Relaxed structures: In2TeSe

One point defect at a time was put into In2TeSe: In vacancy (site 1 of 4); Se-on-Te antisite (site 1 of 2). The perfect cell has 32 atoms. Its lattice was held, and the atoms relaxed.

In2TeSe (Pmn21), relaxed in LDA (CP2K):
{"group": "Pmn2_1", "cell": {"a": 4.142, "b": 17.006, "c": 7.117}, "sites": [["In", "2a", 0, 0.0816, 0.6554], ["In", "2a", 0, 0.4201, 0.0213], ["In", "2a", 0, 0.5816, 0.012], ["In", "2a", 0, 0.9202, 0.6466], ["Se", "2a", 0, 0.6511, 0.6809], ["Se", "2a", 0, 0.8484, 0.3184], ["Te", "2a", 0, 0.1661, 0.3147], ["Te", "2a", 0, 0.3335, 0.6841]]}

A neutral In vacancy (site 1 of 4) in In2TeSe (Pmn21), 32-atom cell, relaxed in r2SCAN+D3(BJ) (VASP):
31
Lattice="-4.1816 0 -7.1913 4.1816 0 -7.1913 0 -17.4865 0" pbc="T T T"
In 0 -7.583 -13.953
Te 0 -10.337 -13.179
In 0 -16.083 -11.818
In 0 -1.392 -11.752
Se 0 -6.131 -11.744
Te 0 -14.584 -9.402
Se 0 -2.607 -9.394
Se -2.076 -11.355 -8.891
Se 2.076 -11.355 -8.891
In -2.088 -16.077 -8.213
In 2.088 -16.077 -8.213
Te -2.187 -6.175 -8.201
Te 2.187 -6.175 -8.201
In -2.09 -1.39 -8.246
In 2.09 -1.39 -8.246
In 0 -10.384 -7.723
In 0 -7.624 -7.119
Se -2.104 -14.91 -5.827
Se 2.104 -14.91 -5.827
Te -2.092 -2.835 -5.803
Te 2.092 -2.835 -5.803
Te 0 -11.618 -5.16
Se 0 -6.17 -4.854
In 0 -16.066 -4.651
In 0 -1.373 -4.583
In -2.091 -10.134 -3.95
In 2.091 -10.134 -3.95
In -2.002 -7.377 -3.572
In 2.002 -7.377 -3.572
Te 0 -14.605 -2.222
Se 0 -2.583 -2.222

A neutral In vacancy (site 1 of 4) in In2TeSe (Pmn21), 32-atom cell, relaxed in rev-vdW-DF2 (VASP):
31
Lattice="-4.2162 0 -7.2481 4.2162 0 -7.2481 0 -17.3106 0" pbc="T T T"
In 0 -7.495 -14.074
Te 0 -10.291 -13.315
In 0 -15.893 -11.903
Se 0 -6.02 -11.846
In 0 -1.404 -11.838
Te 0 -14.358 -9.472
Se 0 -2.653 -9.464
Se -2.107 -11.287 -8.947
Se 2.107 -11.287 -8.947
In -2.099 -15.889 -8.285
In 2.099 -15.889 -8.285
Te -2.203 -6.057 -8.266
Te 2.203 -6.057 -8.266
In -2.107 -1.402 -8.308
In 2.107 -1.402 -8.308
In 0 -10.303 -7.774
In 0 -7.525 -7.17
Se -2.124 -14.698 -5.876
Se 2.124 -14.698 -5.876
Te -2.11 -2.865 -5.844
Te 2.11 -2.865 -5.844
Te 0 -11.567 -5.197
Se 0 -6.053 -4.886
In 0 -15.87 -4.684
In 0 -1.377 -4.621
In -2.122 -10.068 -3.994
In 2.122 -10.068 -3.994
In -2.023 -7.29 -3.598
In 2.023 -7.29 -3.598
Te 0 -14.392 -2.234
Se 0 -2.618 -2.243

A neutral In vacancy (site 1 of 4) in In2TeSe (Pmn21), 32-atom cell, relaxed in LDA (CP2K):
31
Lattice="-4.1418 0 -7.1173 4.1418 0 -7.1173 0 -17.0064 0" pbc="T T T"
In 0 -7.362 -13.813
Te 0 -10.109 -13.085
In 0 -15.609 -11.688
Se 0 -5.908 -11.625
In 0 -1.366 -11.627
Te 0 -14.091 -9.299
Se 0 -2.604 -9.3
Se -2.068 -11.104 -8.781
Se 2.068 -11.104 -8.781
In -2.069 -1.369 -8.17
In 2.069 -1.369 -8.17
In -2.059 -15.611 -8.14
In 2.059 -15.611 -8.14
Te -2.161 -5.953 -8.112
Te 2.161 -5.953 -8.112
In 0 -10.118 -7.621
In 0 -7.399 -7.031
Se -2.082 -14.442 -5.772
Se 2.082 -14.442 -5.772
Te -2.075 -2.809 -5.747
Te 2.075 -2.809 -5.747
Te 0 -11.371 -5.092
Se 0 -5.951 -4.791
In 0 -15.601 -4.603
In 0 -1.352 -4.538
In -2.091 -9.889 -3.921
In 2.091 -9.889 -3.921
In -1.991 -7.168 -3.531
In 1.991 -7.168 -3.531
Te 0 -14.137 -2.199
Se 0 -2.572 -2.203

A neutral Se-on-Te antisite (site 1 of 2) in In2TeSe (Pmn21), 32-atom cell, relaxed in r2SCAN+D3(BJ) (VASP):
32
Lattice="-4.1816 0 -7.1913 4.1816 0 -7.1913 0 -17.4865 0" pbc="T T T"
Te -0.008 -11.581 -12.096
Se 0.007 -6.143 -12.075
In 0.013 -16.113 -11.917
In 0.044 -1.416 -11.885
Te -0.003 -14.677 -9.468
Se 0.003 -2.608 -9.5
Se -2.091 -11.307 -8.489
Se 2.091 -11.308 -8.488
Te -2.091 -5.865 -8.477
Te 2.091 -5.895 -8.498
In 2.091 -16.137 -8.255
In -2.091 -1.442 -8.285
In 2.091 -1.432 -8.323
In -2.091 -16.14 -8.247
In 0 -10.112 -7.331
In -0.004 -7.328 -7.256
Se -2.091 -14.908 -5.898
Se 2.091 -14.943 -5.888
Te 2.091 -2.867 -5.875
Se -2.091 -2.65 -5.888
Te 0.008 -11.581 -4.905
Se -0.007 -6.143 -4.883
In -0.013 -16.113 -4.726
In -0.044 -1.416 -4.694
In -2.091 -10.139 -3.68
In 2.091 -10.115 -3.67
In -2.091 -7.356 -3.734
In 2.091 -7.325 -3.722
Te 0.003 -14.677 -2.277
Se -0.003 -2.608 -2.309
In 0 -10.112 -0.14
In 0.004 -7.328 -0.065

A neutral Se-on-Te antisite (site 1 of 2) in In2TeSe (Pmn21), 32-atom cell, relaxed in rev-vdW-DF2 (VASP):
32
Lattice="-4.2162 0 -7.2481 4.2162 0 -7.2481 0 -17.3106 0" pbc="T T T"
Te -0.01 -11.522 -12.188
Se 0.01 -6.016 -12.166
In 0.016 -15.931 -12.011
In 0.047 -1.431 -11.988
Se 0.004 -2.645 -9.582
Te -0.003 -14.471 -9.543
Se -2.108 -11.249 -8.551
Te 2.108 -5.776 -8.567
Se 2.108 -11.256 -8.546
Te -2.108 -5.749 -8.538
In -2.108 -1.452 -8.355
In 2.108 -1.439 -8.395
In -2.108 -15.954 -8.312
In 2.108 -15.95 -8.32
In 0 -10.028 -7.383
In 0 -7.226 -7.311
Se -2.108 -14.695 -5.946
Se 2.108 -14.733 -5.933
Te 2.108 -2.899 -5.928
Se -2.108 -2.694 -5.941
Te 0.01 -11.522 -4.94
Se -0.01 -6.016 -4.918
In -0.016 -15.931 -4.763
In -0.047 -1.431 -4.74
In -2.108 -7.264 -3.763
In 2.108 -7.222 -3.75
In -2.108 -10.067 -3.703
In 2.108 -10.033 -3.697
Te 0.003 -14.471 -2.295
Se -0.004 -2.645 -2.334
In 0 -10.028 -0.135
In 0 -7.226 -0.063

A neutral Se-on-Te antisite (site 1 of 2) in In2TeSe (Pmn21), 32-atom cell, relaxed in LDA (CP2K):
32
Lattice="-4.1418 0 -7.1173 4.1418 0 -7.1173 0 -17.0064 0" pbc="T T T"
Te -0.009 -11.319 -11.969
Se 0.008 -5.907 -11.946
In 0.016 -15.653 -11.799
In 0.049 -1.399 -11.768
Te -0.003 -14.217 -9.372
Se 0.003 -2.603 -9.407
Se -2.071 -11.056 -8.397
Se 2.071 -11.062 -8.394
Te 2.071 -5.672 -8.413
Te -2.071 -5.649 -8.383
In -2.071 -15.678 -8.161
In 2.071 -15.675 -8.17
In -2.071 -1.423 -8.204
In 2.071 -1.413 -8.245
In 0 -9.85 -7.255
In 0.001 -7.104 -7.177
Se 2.071 -14.471 -5.827
Se -2.071 -14.432 -5.839
Te 2.071 -2.845 -5.818
Se -2.071 -2.646 -5.834
Te 0.009 -11.319 -4.852
Se -0.008 -5.907 -4.829
In -0.016 -15.653 -4.681
In -0.049 -1.399 -4.651
In -2.071 -7.138 -3.699
In 2.071 -7.101 -3.684
In -2.071 -9.884 -3.635
In 2.071 -9.854 -3.628
Te 0.003 -14.217 -2.255
Se -0.003 -2.603 -2.289
In 0 -9.85 -0.137
In -0.001 -7.104 -0.06
